Monoclinic Ag2CoF5 from first principles

The starting structure is that of Li2MnF5 (C2/c), with Mn replaced by Co, and Li replaced by Ag.

Method
VASP relaxed the atoms and the lattice in PBE+U, with PBE PAW potentials (F, Co, Ag), a 520 eV cutoff, Gaussian smearing of 0.05 eV, U = 3.32 eV on Co d and 5×5×3 k-points along the computed cell's own vectors. r2SCAN was run once at that geometry, with no U, from the same starting spins. The spins are collinear and spin–orbit coupling is left out, so no moment has an orbital part. An atom's moment is the part within a sphere round it, so the atoms' moments needn't add up to the cell's. In a test, such moments on V to Ni lay typically 0.2 to 0.4 μB from measured ordered moments. In a test, a search of spin orders like the one below ended with antiparallel spins for three in four known antiferromagnets, and with parallel ones for seven in eight ferromagnets.

Computing times, on virtual CPUs of a shared Intel Xeon server
Method | k-points | Work | Runs | Total CPU time
PBE+U (VASP) | 5×5×3 | 1 cell of 16 atoms, relaxed | 21 | 13 h
r2SCAN (VASP) | 5×5×3 | 1 cell of 16 atoms, fixed geometry | 1 | 2.9 h
A total includes any relaxation, mostly from another method's geometry, and further runs for band edges, spin states, other properties or references, whose cells and meshes can differ.

The PBE+U formation energy is against the pure elements, each relaxed by the same method but with no U on Co. It includes the fitted corrections of Wang et al. (2021) that the Materials Project uses: −0.462 eV for each F and −1.638 eV for each Co. In a test on known compounds, such values lay typically 0.05 eV per atom from measured enthalpies, and over 0.18 in one case of ten. It doesn't show whether the crystal is stable against other compounds.

Structure
The crystal is monoclinic (C2/c). Its 16-atom cell in POSCAR format:
Ag2CoF5
1.0
5.5419 -2.812 0.1562
5.5419 2.812 0.1562
-2.8941 0 7.2244
F Co Ag
10 2 4
Direct
0.9324 0.0676 0.75
0.0676 0.9324 0.25
0.36 0.8925 0.0389
0.1075 0.64 0.4611
0.64 0.1075 0.9611
0.8925 0.36 0.5389
0.8973 0.3774 0.0888
0.6226 0.1027 0.4112
0.1027 0.6226 0.9112
0.3774 0.8973 0.5888
0 0 0.5
0 0 0
0.6219 0.6737 0.3231
0.6737 0.6219 0.8231
0.3781 0.3263 0.6769
0.3263 0.3781 0.1769

Spin moments in μB, in the same order of atoms:
PBE+U: 0.00 0.00 −0.14 0.14 −0.14 0.14 −0.08 0.08 −0.08 0.08 3.19 −3.19 0.01 −0.01 0.01 −0.01
r2SCAN: 0.00 0.00 −0.16 0.16 −0.16 0.16 −0.09 0.09 −0.09 0.09 3.15 −3.15 0.01 −0.01 0.01 −0.01

Results
Property | Method and value
Net spin moment of the 16-atom cell | PBE+U gives 0.00 μB, r2SCAN gives 0.00 μB
Formation energy | PBE+U gives −1.755 eV/atom
Volume | PBE+U gives 14.23 Å³ per atom

In PBE+U the state given has antiparallel spins that cancel, and a gap at the computed k-points. Its spins started with sizes of 4 μB on Co. The crystal was first relaxed from a start with parallel spins, and one other pattern of signs was then tried at that geometry. That lay 42 meV per atom of Co below the first state, so it was relaxed in its turn and is the one given. The first had parallel spins, with a net moment of 8.00 μB for this cell. An order that wasn't tried may lie lower. The same was done from low starting moments on Co, which ended 66 meV per atom higher, with no moment on Co. The relaxation kept the symmetry of the atoms and their starting spins. Any distortions of under 0.02 Å were then averaged out.